Computed properties of Sn2Pb2HgTe5 (Cm)

Sn2Pb2HgTe5 was built from Sn4HgSe5 (C2/m) by replacing 50% of the Sn by Pb in an ordered pattern, then replacing Se by Te.

Method
PBEsol: plane-wave DFT (VASP), gave the structure
PET-OMat-S: machine-learned potential, relaxed for itself
r2SCAN: meta-GGA DFT (VASP), relaxed for itself

Computing times, on virtual CPUs of a shared Intel Xeon server
Method | k-points | One run
PBEsol (VASP) | 7×7×7 | 2.8 min on 8 CPUs
SCAN+rVV10 (VASP) | 7×7×7 | 6.2 min on 12 CPUs
r2SCAN (VASP) | 7×7×7 | 3.4 min on 16 CPUs
HSE06 (VASP) | 4×4×4 | 57 min on 16 CPUs
PET-OMat-S | n/a | under 1 s on 1 CPU
One run is the wall time to compute the 10-atom cell from scratch, at fixed geometry with those k-points, plus any analysis of its bands, orbitals and charges, which differs between methods.

The density of states is a broadened average over interpolated bands, and can be 20% or more from the value at the Fermi level itself.

Structure
The crystal is monoclinic (Cm). Its primitive cell in extended XYZ format, in Å:
10
Lattice="0 -4.4485 0 -7.3658 2.2242 0.0481 -2.2725 2.2242 -9.4949" pbc="T T T"
Te -4.881 2.224 -4.77
Te -8.071 0 -6.613
Te -1.4 0 -2.839
Te -4.17 0 -8.592
Te -5.536 0 -0.835
Pb -3.473 -2.224 -1.869
Pb -2.796 0 -5.664
Sn -6.182 2.224 -7.643
Sn -6.843 0 -3.765
Hg -2.292 -2.224 -9.415

Stability
At 0 K, PET-OMat-S finds it unstable against strain.

Properties
Method | Formation energy (eV/atom) | Volume per atom (Å³) | Density of states at E_F (states/eV per atom)
PBEsol | −0.260 | 31.16 | 0.23
PET-OMat-S | −0.277 | 33.25 | n/a
r2SCAN | n/a | 33.11 | 0.07

It has no band gap in PBEsol.